BaVSi2O7 (Cmcm)

The starting structure is Materials Project mp-1190381.

Method
VASP relaxed the atoms and the lattice in PBE+U, with PBE PAW potentials (O, Si, V_pv, Ba_sv_GW), a 520 eV cutoff, Gaussian smearing of 0.05 eV, U = 3.25 eV on V d and 3×5×5 k-points along the computed cell's own vectors. r2SCAN was run once at that geometry, with no U, from the same starting spins. The spins are collinear and spin–orbit coupling is left out, so no moment has an orbital part. An atom's moment is the part within a sphere round it, so the atoms' moments needn't add up to the cell's. In a test, such moments on V to Ni lay typically 0.2 to 0.4 μB from measured ordered moments. In a test, a search of spin orders like the one below ended with antiparallel spins for three in four known antiferromagnets, and with parallel ones for seven in eight ferromagnets.

Computing times, on virtual CPUs of a shared Intel Xeon server
Method | k-points | Work | Runs | Total CPU time
PBE+U (VASP) | 3×5×5 | 1 cell of 22 atoms, relaxed | 3 | 89 min
r2SCAN (VASP) | 3×5×5 | 1 cell of 22 atoms, fixed geometry | 1 | 64 min
A total includes any relaxation, mostly from another method's geometry, and further runs for band edges, spin states, other properties or references, whose cells and meshes can differ.

The PBE+U formation energy is against the pure elements, each relaxed by the same method but with no U on V. It includes the fitted corrections of Wang et al. (2021) that the Materials Project uses: −0.687 eV for each O and −1.700 eV for each V. In a test on known compounds, such values lay typically 0.05 eV per atom from measured enthalpies, and over 0.18 in one case of ten. It doesn't show whether the crystal is stable against other compounds.

Structure
The crystal is orthorhombic, Cmcm (No. 63), with a = 5.423 Å, b = 15.470 Å, c = 7.176 Å. These and the sites are of the conventional cell, and the computed one has 22 atoms.

Element | Site | Position | Spin moment in PBE+U (μB) | Spin moment in r2SCAN (μB)
O | 16h | 0.2507, 0.1473, 0.0612 | 0.00 | 0.01
O | 4b | 0, 1/2, 0 | 0.00 | 0.00
O | 4c | 0, 0.0008, 3/4 | −0.12 | −0.14
O | 4c | 0, 0.3691, 1/4 | 0.00 | 0.00
Si | 8f | 0, 0.3964, 0.0241 | 0.00 | 0.00
V | 4c | 0, 0.1050, 1/4 | 1.07 | 1.06
Ba | 4c | 0, 0.2063, 3/4 | 0.00 | 0.00

Results
Net spin moment of the 22-atom cell: PBE+U gives 2.00 μB, r2SCAN gives 2.00 μB
Formation energy: PBE+U gives −3.144 eV/atom
Volume: PBE+U gives 13.68 Å³ per atom

In PBE+U the state given has parallel spins, and a gap at the computed k-points. Its spins started with sizes of 3 μB on V. The crystal was first relaxed from a start with parallel spins, and one other pattern of signs was then tried at that geometry. The first state is the one given. The other had antiparallel spins that cancel, and lay within 1 meV per atom of V of it, above or below. So small a difference leaves the true order open. The relaxation kept the symmetry of the atoms and their starting spins. Any distortions of under 0.02 Å were then averaged out. The crystal started in the space group Ama2 and ended in Cmcm.